CuPdFeF6 (P42nm)

The starting structure is that of LiMnVF6 (P42nm), with Mn replaced by Fe, Li replaced by Cu, and V replaced by Pd.

VASP relaxed the atoms and the lattice in PBE+U, with PBE PAW potentials (F, Fe_pv, Cu, Pd), a 520 eV cutoff, Gaussian smearing of 0.05 eV, U = 5.3 eV on Fe d and 5×5×2 k-points along the computed cell's own vectors. r2SCAN was run once at that geometry, with no U, from the same starting spins. The spins are collinear and spin–orbit coupling is left out, so no moment has an orbital part. An atom's moment is the part within a sphere round it, so the atoms' moments needn't add up to the cell's. In a test, such moments on V to Ni lay typically 0.2 to 0.4 μB from measured ordered moments. In a test, a search of spin orders like the one below ended with antiparallel spins for three in four known antiferromagnets, and with parallel ones for seven in eight ferromagnets.

Computing times, on virtual CPUs of a shared Intel Xeon server
Method | k-points | Work | Runs | Total CPU time
PBE+U (VASP) | 5×5×2 | 1 cell of 18 atoms, relaxed | 6 | 7.3 h
r2SCAN (VASP) | 5×5×2 | 1 cell of 18 atoms, fixed geometry | 1 | 4.8 h
A total includes any relaxation, mostly from another method's geometry, and further runs for band edges, spin states, other properties or references, whose cells and meshes can differ.

The PBE+U formation energy is against the pure elements, each relaxed by the same method but with no U on Fe. It includes the fitted corrections of Wang et al. (2021) that the Materials Project uses: −0.462 eV for each F and −2.256 eV for each Fe. In a test on known compounds, such values lay typically 0.05 eV per atom from measured enthalpies, and over 0.18 in one case of ten. It doesn't show whether the crystal is stable against other compounds.

The crystal is tetragonal, P42nm (No. 102), with a = 4.930 Å, c = 9.794 Å. These and the sites are of the conventional cell, and the computed one has 18 atoms.

Element | Site | Position | Spin moment in PBE+U (μB) | Spin moment in r2SCAN (μB)
F | 4c | 0.2205, 0.7795, 0.4930 | 0.03 | 0.04
F | 4c | 0.3000, 0.3000, 0.3509 | 0.00 | 0.03
F | 4c | 0.1839, 0.8161, 0.1532 | 0.02 | 0.02
Fe | 2a | 0, 0, 0.9989 | 4.35 | 4.12
Cu | 2a | 0, 0, 0.3385 | −0.28 | 0.40
Pd | 2a | 0, 0, 0.6646 | −1.21 | −1.41

Net spin moment of the 18-atom cell: PBE+U gives 6.00 μB, r2SCAN gives 6.75 μB
Formation energy: PBE+U gives −1.926 eV/atom
Volume: PBE+U gives 13.22 Å³ per atom

In PBE+U the state given has antiparallel spins that don't cancel, and a gap at the computed k-points. Its spins started with sizes of 5 μB on Fe and 1 μB on Cu. The crystal was first relaxed from a start with parallel spins, and one other pattern of signs was then tried at that geometry. The first state is the one given. The other had antiparallel spins that cancel, and lay 6 meV per atom of Fe above it. So small a difference leaves the true order open. The relaxation kept the symmetry of the atoms and their starting spins. Any distortions of under 0.02 Å were then averaged out. r2SCAN reached another spin state than PBE+U did.